Relaxed structures: PuSb

In PuSb, every Pu atom was replaced by Sc, Y or La. Each began in the structure of PuSb, and the atoms and the lattice relaxed within its symmetry.

PuSb (P4/mmm), spin-polarized, unstable to distortion according to a learned potential, relaxed in PBEsol (our DFT code):
{"group": "P4/mmm", "cell": {"a": 3.452, "c": 4.191}, "sites": [["Pu", "1a", 0, 0, 0], ["Sb", "1d", 0.5, 0.5, 0.5]]}

PuSb (P4/mmm), spin-polarized, unstable to distortion according to a learned potential, relaxed in optB86b-vdW (VASP):
{"group": "P4/mmm", "cell": {"a": 3.484, "c": 4.204}, "sites": [["Pu", "1a", 0, 0, 0], ["Sb", "1d", 0.5, 0.5, 0.5]]}

PuSb (P4/mmm), spin-polarized, unstable to distortion according to a learned potential, relaxed in r2SCAN (VASP):
{"group": "P4/mmm", "cell": {"a": 3.623, "c": 4.125}, "sites": [["Pu", "1a", 0, 0, 0], ["Sb", "1d", 0.5, 0.5, 0.5]]}

PuSb (P4/mmm), spin-polarized, unstable to distortion according to a learned potential, relaxed in OFR2 (VASP):
{"group": "P4/mmm", "cell": {"a": 3.556, "c": 4.074}, "sites": [["Pu", "1a", 0, 0, 0], ["Sb", "1d", 0.5, 0.5, 0.5]]}

PuSb (P4/mmm), spin-polarized, unstable to distortion according to a learned potential, relaxed in HSE06 (our DFT code) (doubtful: it relaxed to a cell whose proportions differ from the given one's by over 8%):
{"group": "P4/mmm", "cell": {"a": 3.713, "c": 4.015}, "sites": [["Pu", "1a", 0, 0, 0], ["Sb", "1d", 0.5, 0.5, 0.5]]}

ScSb (P4/mmm), unstable to distortion according to a learned potential, relaxed in PBEsol (our DFT code):
{"group": "P4/mmm", "cell": {"a": 3.428, "c": 3.828}, "sites": [["Sb", "1d", 0.5, 0.5, 0.5], ["Sc", "1a", 0, 0, 0]]}

ScSb (P4/mmm), unstable to distortion according to a learned potential, relaxed in optB86b-vdW (VASP):
{"group": "P4/mmm", "cell": {"a": 3.494, "c": 3.795}, "sites": [["Sb", "1d", 0.5, 0.5, 0.5], ["Sc", "1a", 0, 0, 0]]}

ScSb (P4/mmm), unstable to distortion according to a learned potential, relaxed in r2SCAN (VASP):
{"group": "P4/mmm", "cell": {"a": 3.579, "c": 3.712}, "sites": [["Sb", "1d", 0.5, 0.5, 0.5], ["Sc", "1a", 0, 0, 0]]}

ScSb (P4/mmm), unstable to distortion according to a learned potential, relaxed in OFR2 (VASP):
{"group": "P4/mmm", "cell": {"a": 3.533, "c": 3.704}, "sites": [["Sb", "1d", 0.5, 0.5, 0.5], ["Sc", "1a", 0, 0, 0]]}

YSb (P4/mmm), unstable to distortion according to a learned potential, relaxed in PBEsol (our DFT code) (doubtful):
{"group": "P4/mmm", "cell": {"a": 3.73, "c": 3.778}, "sites": [["Sb", "1d", 0.5, 0.5, 0.5], ["Y", "1a", 0, 0, 0]]}

YSb (P4/mmm), unstable to distortion according to a learned potential, relaxed in r2SCAN (VASP):
{"group": "P4/mmm", "cell": {"a": 3.801, "c": 3.807}, "sites": [["Sb", "1d", 0.5, 0.5, 0.5], ["Y", "1a", 0, 0, 0]]}

YSb (P4/mmm), unstable to distortion according to a learned potential, relaxed in OFR2 (VASP):
{"group": "P4/mmm", "cell": {"a": 3.762, "c": 3.767}, "sites": [["Sb", "1d", 0.5, 0.5, 0.5], ["Y", "1a", 0, 0, 0]]}

YSb (P4/mmm), unstable to distortion according to a learned potential, relaxed in HSE06 (our DFT code) (doubtful: it relaxed to a cell whose proportions differ from the given one's by over 8%):
{"group": "P4/mmm", "cell": {"a": 4.021, "c": 3.295}, "sites": [["Sb", "1d", 0.5, 0.5, 0.5], ["Y", "1a", 0, 0, 0]]}

LaSb (P4/mmm), unstable to distortion according to a learned potential, relaxed in PBEsol (our DFT code):
{"group": "P4/mmm", "cell": {"a": 3.875, "c": 3.956}, "sites": [["La", "1a", 0, 0, 0], ["Sb", "1d", 0.5, 0.5, 0.5]]}

LaSb (P4/mmm), unstable to distortion according to a learned potential, relaxed in optB86b-vdW (VASP):
{"group": "P4/mmm", "cell": {"a": 3.928, "c": 3.951}, "sites": [["La", "1a", 0, 0, 0], ["Sb", "1d", 0.5, 0.5, 0.5]]}

LaSb (P4/mmm), unstable to distortion according to a learned potential, relaxed in r2SCAN (VASP):
{"group": "P4/mmm", "cell": {"a": 3.97, "c": 3.975}, "sites": [["La", "1a", 0, 0, 0], ["Sb", "1d", 0.5, 0.5, 0.5]]}

LaSb (P4/mmm), unstable to distortion according to a learned potential, relaxed in OFR2 (VASP):
{"group": "P4/mmm", "cell": {"a": 3.915, "c": 3.932}, "sites": [["La", "1a", 0, 0, 0], ["Sb", "1d", 0.5, 0.5, 0.5]]}

LaSb (P4/mmm), held on the lattice of PuSb, relaxed in PBEsol (our DFT code):
{"group": "P4/mmm", "cell": {"a": 3.452, "c": 4.191}, "sites": [["La", "1a", 0, 0, 0], ["Sb", "1d", 0.5, 0.5, 0.5]]}

LaSb (P4/mmm), held on the lattice of PuSb, relaxed in optB86b-vdW (VASP):
{"group": "P4/mmm", "cell": {"a": 3.485, "c": 4.204}, "sites": [["La", "1a", 0, 0, 0], ["Sb", "1d", 0.5, 0.5, 0.5]]}

LaSb (P4/mmm), held on the lattice of PuSb, relaxed in r2SCAN (VASP):
{"group": "P4/mmm", "cell": {"a": 3.623, "c": 4.124}, "sites": [["La", "1a", 0, 0, 0], ["Sb", "1d", 0.5, 0.5, 0.5]]}

LaSb (P4/mmm), held on the lattice of PuSb, relaxed in OFR2 (VASP):
{"group": "P4/mmm", "cell": {"a": 3.491, "c": 4.168}, "sites": [["La", "1a", 0, 0, 0], ["Sb", "1d", 0.5, 0.5, 0.5]]}

LaSb (P4/mmm), held on the lattice of PuSb, relaxed in HSE06 (our DFT code) (doubtful: it relaxed to a cell whose proportions differ from the given one's by over 8%):
{"group": "P4/mmm", "cell": {"a": 3.714, "c": 4.015}, "sites": [["La", "1a", 0, 0, 0], ["Sb", "1d", 0.5, 0.5, 0.5]]}
